Relaxed structures: MoRuGe2

In MoRuGe2, every Ru atom was replaced by W or Ir. Each began in the structure of MoRuGe2, and the atoms and the lattice relaxed within its symmetry.

MoRuGe2 (P21), relaxed in rSCAN (VASP):
{"group": "P2_1", "cell": {"a": 4.916, "b": 4.882, "c": 4.935, "beta": 90.41}, "sites": [["Ge", "2a", 0.0956, 0.0937, 0.8532], ["Ge", "2a", 0.4138, 0.9066, 0.3359], ["Mo", "2a", 0.1089, 0.6173, 0.6257], ["Ru", "2a", 0.3801, 0.3824, 0.1368]]}

MoRuGe2 (P21), relaxed in LDA (SIESTA):
{"group": "P2_1", "cell": {"a": 4.876, "b": 4.847, "c": 4.877, "beta": 90.32}, "sites": [["Ge", "2a", 0.0964, 0.094, 0.8524], ["Ge", "2a", 0.4127, 0.9059, 0.3368], ["Mo", "2a", 0.1082, 0.6158, 0.6282], ["Ru", "2a", 0.3821, 0.3844, 0.1394]]}

MoWGe2 (P21), relaxed in PBEsol (VASP):
{"group": "P2_1", "cell": {"a": 4.95, "b": 4.947, "c": 4.951, "beta": 90.03}, "sites": [["Ge", "2a", 0.1556, 0.4026, 0.9061], ["Ge", "2a", 0.3508, 0.0963, 0.4], ["Mo", "2a", 0.3597, 0.8879, 0.8852], ["W", "2a", 0.1333, 0.6132, 0.3898]]}

MoWGe2 (P21), relaxed in LDA (SIESTA):
{"group": "P2_1", "cell": {"a": 4.927, "b": 4.924, "c": 4.929, "beta": 90.05}, "sites": [["Ge", "2a", 0.0938, 0.0975, 0.8443], ["Ge", "2a", 0.4001, 0.9037, 0.3505], ["Mo", "2a", 0.1144, 0.6119, 0.6408], ["W", "2a", 0.3901, 0.3869, 0.1336]]}

MoIrGe2 (P21), relaxed in PBEsol (VASP):
{"group": "P2_1", "cell": {"a": 4.936, "b": 4.843, "c": 4.989, "beta": 90.18}, "sites": [["Ge", "2a", 0.0899, 0.4074, 0.1558], ["Ge", "2a", 0.4119, 0.5905, 0.6627], ["Ir", "2a", 0.3796, 0.1194, 0.8678], ["Mo", "2a", 0.1144, 0.8828, 0.3748]]}

MoIrGe2 (P21), relaxed in rSCAN (VASP):
{"group": "P2_1", "cell": {"a": 4.934, "b": 4.841, "c": 5.092, "beta": 90.04}, "sites": [["Ge", "2a", 0.0927, 0.4086, 0.1601], ["Ge", "2a", 0.4113, 0.5889, 0.667], ["Ir", "2a", 0.3735, 0.1211, 0.8733], ["Mo", "2a", 0.1182, 0.8814, 0.3801]]}

MoIrGe2 (P21), relaxed in LDA (SIESTA):
{"group": "P2_1", "cell": {"a": 4.919, "b": 4.829, "c": 4.962, "beta": 90.27}, "sites": [["Ge", "2a", 0.0894, 0.4073, 0.156], ["Ge", "2a", 0.412, 0.5904, 0.6619], ["Ir", "2a", 0.3803, 0.1194, 0.8674], ["Mo", "2a", 0.1143, 0.8829, 0.3743]]}
